Relaxed structures: Mg3CdS4

One point defect at a time was put into strained Mg3CdS4: Cd vacancy; Mg-on-Cd antisite; S interstitial. The perfect cell has 32 atoms. Its lattice was held, and the atoms relaxed.

A neutral Cd vacancy in Mg3CdS4 (R3m), under -1.5% of biaxial strain in the (111) plane, 32-atom cell, spin-polarized, relaxed in PBEsol (VASP):
{"group": "R3m", "cell": {"a": 15.858, "c": 9.987}, "sites": [["Cd", "9b", 0.167, 0.3339, 0.0814], ["Mg", "9b", 0.0826, 0.1651, 0.4181], ["Mg", "9b", 0.164, 0.082, 0.0802], ["Mg", "18c", 0.0012, 0.2472, 0.7473], ["S", "3a", 0, 0, 0.5003], ["S", "9b", 0.0817, 0.1633, 0.1726], ["S", "9b", 0.1644, 0.0822, 0.8361], ["S", "9b", 0.1676, 0.3353, 0.8289], ["S", "18c", 0.0057, 0.2544, 0.5028]]}

A neutral Mg-on-Cd antisite in Mg3CdS4 (R3m), under -1.5% of biaxial strain in the (111) plane, 32-atom cell, relaxed in PBEsol (VASP):
{"group": "R3m", "cell": {"a": 15.858, "c": 9.987}, "sites": [["Cd", "9b", 0.1667, 0.3333, 0.0809], ["Mg", "3a", 0, 0, 0.7481], ["Mg", "9b", 0.0829, 0.1657, 0.4158], ["Mg", "9b", 0.1662, 0.0831, 0.08], ["Mg", "18c", 0.0844, 0.4173, 0.4153], ["S", "3a", 0, 0, 0.503], ["S", "9b", 0.0812, 0.1623, 0.171], ["S", "9b", 0.1657, 0.0828, 0.8347], ["S", "9b", 0.1668, 0.3336, 0.8286], ["S", "18c", 0.0045, 0.2524, 0.5039]]}

A neutral S interstitial in Mg3CdS4 (R3m), under -1.5% of biaxial strain in the (111) plane, 32-atom cell, relaxed in PBEsol (VASP):
33
Lattice="0 9.1558 -3.3289 -7.9292 -4.5779 -3.3289 -7.9292 4.5779 3.3289" pbc="T T T"
S -7.962 2.469 -5.714
Cd -9.967 5.761 -3.407
Mg -5.947 5.782 -3.432
Cd -5.947 -1.093 -3.307
Mg -7.964 2.325 -3.284
Mg -3.93 2.325 -3.284
Mg -13.876 5.891 -2.905
S -5.947 3.514 -2.636
S -8.042 0.018 -2.536
S -11.781 0.212 -2.455
S -13.876 3.476 -2.483
S -9.925 3.451 -2.482
S -1.969 3.451 -2.482
S -7.913 6.871 -2.541
S -3.981 6.871 -2.541
S -11.861 7.047 -2.385
S -5.947 9.535 -1.759
S -5.947 1.518 -0.214
Mg -7.908 -0.013 -0.083
Mg -3.985 -0.013 -0.083
Mg -9.847 3.472 -0.072
Mg -2.047 3.472 -0.072
Cd -5.947 4.011 -0.137
Mg -7.932 7.022 -0.103
Mg -3.962 7.022 -0.103
Cd -9.856 10.339 -0.079
Mg -11.849 0.116 -0.018
Mg -0.045 0.116 -0.018
S -13.876 1.126 0.815
S -9.822 1.201 0.753
S -2.071 1.201 0.753
S -11.781 4.596 0.793
S -8.042 4.79 0.873
